Relaxed structures: Ag

Films of Ag with (0001) faces were cut to different thicknesses. Each has the bulk's composition, and bare surfaces. The in-plane lattice was held at the bulk's, and all atoms relaxed.

The (0001) surface of Ag (P63/mmc), 7.0 Å film, relaxed in PBEsol (VASP):
3
Lattice="2.8685 0 0 -1.4343 2.4842 0 0 0 17.6853" pbc="T T F"
Ag 1.434 0.828 6.518
Ag 0 1.656 8.843
Ag 1.434 0.828 11.167

The (0001) surface of Ag (P63/mmc), 11.7 Å film, relaxed in PBEsol (VASP):
5
Lattice="2.8685 0 0 -1.4343 2.4842 0 0 0 22.3706" pbc="T T F"
Ag 1.434 0.828 6.527
Ag 0 1.656 8.858
Ag 1.434 0.828 11.185
Ag 0 1.656 13.513
Ag 1.434 0.828 15.844

The (0001) surface of Ag (P63/mmc), 16.4 Å film, relaxed in PBEsol (VASP):
7
Lattice="2.8685 0 0 -1.4343 2.4842 0 0 0 27.0559" pbc="T T F"
Ag 1.434 0.828 6.518
Ag 0 1.656 8.851
Ag 1.434 0.828 11.183
Ag 0 1.656 13.528
Ag 1.434 0.828 15.873
Ag 0 1.656 18.205
Ag 1.434 0.828 20.538

The (0001) surface of Ag (P63/mmc), 21.1 Å film, relaxed in PBEsol (VASP):
9
Lattice="2.8685 0 0 -1.4343 2.4842 0 0 0 31.7412" pbc="T T F"
Ag 1.434 0.828 6.531
Ag 0 1.656 8.861
Ag 1.434 0.828 11.19
Ag 0 1.656 13.528
Ag 1.434 0.828 15.871
Ag 0 1.656 18.213
Ag 1.434 0.828 20.552
Ag 0 1.656 22.881
Ag 1.434 0.828 25.211
